Relaxed structures: KMnCO3F

One point defect at a time was put into KMnCO3F: O vacancy; K vacancy. The perfect cell has 42 atoms. Its lattice was held, and the atoms relaxed.

KMnCO3F (P-6c2), spin-polarized, not the ground state, relaxed in r2SCAN:
{"group": "P-6c2", "cell": {"a": 5.117, "c": 8.436}, "sites": [["C", "2f", "2/3", "1/3", 0.25], ["F", "2c", "1/3", "2/3", 0], ["K", "2a", 0, 0, 0], ["Mn", "2d", "1/3", "2/3", 0.25], ["O", "6k", 0.3962, 0.107, 0.25]]}

A neutral O vacancy in KMnCO3F (P-6c2), 42-atom cell, spin-polarized, not the ground state, relaxed in r2SCAN:
41
Lattice="0 0 8.4359 7.6749 4.4311 0 -7.6749 4.4311 0" pbc="T T T"
F -0.022 3.028 0.004
K 2.555 4.421 0.018
F -2.505 7.397 0
O -1.326 1.268 2.109
O 1.769 1.987 2.109
O -3.071 2.648 2.109
Mn -0.065 2.949 2.109
Mn -5.143 3.167 2.109
O 4.286 4.865 2.109
O -0.727 4.954 2.109
C -5.085 5.429 2.109
O -3.823 5.715 2.109
O 1.344 5.795 2.109
C 5.071 5.883 2.109
C 0.072 5.964 2.109
O -0.413 7.16 2.109
Mn -2.526 7.366 2.109
K 0.038 0.068 4.224
F -5.152 2.984 4.231
F -0.022 3.028 4.214
K 2.555 4.421 4.2
K -2.554 4.454 4.219
F -2.505 7.397 4.218
O 1.291 1.353 6.327
C -2.552 1.501 6.327
C 2.569 1.517 6.327
O -2.093 2.703 6.327
O 3.06 2.706 6.327
Mn -5.121 2.966 6.327
Mn -0.007 3.015 6.327
Mn 5.152 2.976 6.327
O -4.326 4.928 6.327
O 5.937 4.936 6.327
O 0.837 4.953 6.327
O -1.257 5.71 6.327
O 3.854 5.728 6.327
C 0.009 5.938 6.327
O 0.445 7.147 6.327
K 0.038 0.068 8.43
F -5.152 2.984 8.423
K -2.554 4.454 8.434

A neutral O vacancy in KMnCO3F (P-6c2), 42-atom cell, spin-polarized, not the ground state, relaxed in PBEsol:
41
Lattice="0 0 8.4318 7.6629 4.4242 0 -7.6629 4.4242 0" pbc="T T T"
F 0.011 2.998 0.007
F 5.12 2.968 0
K 2.545 4.46 0.007
O -1.321 1.288 2.108
O 1.765 1.937 2.108
O -3.091 2.647 2.108
Mn -0.029 2.914 2.108
Mn -5.125 3.191 2.108
O 4.284 4.848 2.108
O -0.673 4.894 2.108
C -5.056 5.39 2.108
O -3.795 5.691 2.108
O 1.351 5.858 2.108
C 5.058 5.88 2.108
C 0.067 5.953 2.108
O -0.488 7.123 2.108
Mn -2.563 7.355 2.108
K 0.017 0.043 4.225
F -5.133 2.998 4.232
F 0.011 2.998 4.209
F 5.12 2.968 4.216
K -2.523 4.443 4.217
K 2.545 4.46 4.209
O 1.283 1.341 6.324
C -2.544 1.502 6.324
C 2.563 1.516 6.324
O -2.044 2.693 6.324
O 3.046 2.712 6.324
Mn -5.103 2.992 6.324
Mn 0.014 2.988 6.324
Mn 5.112 2.972 6.324
O -4.309 4.923 6.324
O 0.798 4.914 6.324
O 5.902 4.9 6.324
O -1.273 5.752 6.324
O 3.839 5.764 6.324
C 0.004 5.933 6.324
O 0.488 7.127 6.324
K 0.017 0.043 8.422
F -5.133 2.998 8.415
K -2.523 4.443 8.431

A neutral O vacancy in KMnCO3F (P-6c2), 42-atom cell, spin-polarized, not the ground state, relaxed in r2SCAN+rVV10:
41
Lattice="0 0 8.3921 7.6156 4.3969 0 -7.6156 4.3969 0" pbc="T T T"
F -0.04 3.023 0.003
K 2.536 4.355 0.027
F -2.461 7.337 0.001
O -1.308 1.24 2.098
O 1.756 2.013 2.098
O -3.035 2.642 2.098
Mn -0.088 2.948 2.098
Mn -5.115 3.138 2.098
O 4.236 4.828 2.098
O -0.767 4.947 2.098
C -5.059 5.403 2.098
O -3.793 5.666 2.098
O 1.337 5.705 2.098
C 5.031 5.836 2.098
C 0.074 5.923 2.098
O -0.364 7.138 2.098
Mn -2.484 7.308 2.098
K 0.052 0.083 4.199
F -0.04 3.023 4.193
K -2.549 4.421 4.198
K 2.536 4.355 4.169
F -2.461 7.337 4.195
F 2.497 7.338 4.204
O 1.273 1.341 6.294
C -2.534 1.484 6.294
C 2.55 1.502 6.294
O -2.108 2.698 6.294
O 3.043 2.689 6.294
Mn -0.021 3.003 6.294
O -4.287 4.878 6.294
O 0.865 4.926 6.294
O 5.923 4.909 6.294
O -1.248 5.629 6.294
O 3.82 5.642 6.294
C 0.011 5.89 6.294
O 0.417 7.109 6.294
Mn 2.531 7.316 6.294
Mn -2.484 7.351 6.294
K 0.052 0.083 8.389
K -2.549 4.421 8.39
F 2.497 7.338 8.384

A neutral K vacancy in KMnCO3F (P-6c2), 42-atom cell, spin-polarized, not the ground state, relaxed in r2SCAN:
{"group": "P321", "cell": {"a": 8.862, "c": 8.436}, "sites": [["C", "6g", 0.0013, 0.3392, 0.7467], ["F", "3e", 0, 0.659, 0], ["F", "3f", 0, 0.6717, 0.5], ["K", "1b", 0, 0, 0.5], ["K", "2d", "1/3", "2/3", 0.0019], ["K", "2d", "1/3", "2/3", 0.4982], ["Mn", "6g", 0.0024, 0.6765, 0.7534], ["O", "6g", 0.0639, 0.2378, 0.2597], ["O", "6g", 0.0979, 0.5045, 0.2511], ["O", "6g", 0.1682, 0.4393, 0.7499]]}

A neutral K vacancy in KMnCO3F (P-6c2), 42-atom cell, spin-polarized, not the ground state, relaxed in PBEsol:
{"group": "P321", "cell": {"a": 8.848, "c": 8.432}, "sites": [["C", "6g", 0.0003, 0.3375, 0.7467], ["F", "3e", 0, 0.658, 0], ["F", "3f", 0, 0.6689, 0.5], ["K", "1b", 0, 0, 0.5], ["K", "2d", "1/3", "2/3", 0.0009], ["K", "2d", "1/3", "2/3", 0.4982], ["Mn", "6g", 0.002, 0.6743, 0.7533], ["O", "6g", 0.0681, 0.2393, 0.2603], ["O", "6g", 0.097, 0.505, 0.2503], ["O", "6g", 0.1684, 0.4359, 0.7497]]}

A neutral K vacancy in KMnCO3F (P-6c2), 42-atom cell, spin-polarized, not the ground state, relaxed in r2SCAN+rVV10:
{"group": "P321", "cell": {"a": 8.794, "c": 8.392}, "sites": [["C", "6g", 0.0016, 0.3392, 0.747], ["F", "3e", 0, 0.6581, 0], ["F", "3f", 0, 0.6725, 0.5], ["K", "1b", 0, 0, 0.5], ["K", "2d", "1/3", "2/3", 0.0023], ["K", "2d", "1/3", "2/3", 0.4985], ["Mn", "6g", 0.0023, 0.6766, 0.7534], ["O", "6g", 0.0612, 0.2342, 0.2583], ["O", "6g", 0.1008, 0.5052, 0.2517], ["O", "6g", 0.1693, 0.4425, 0.7501]]}
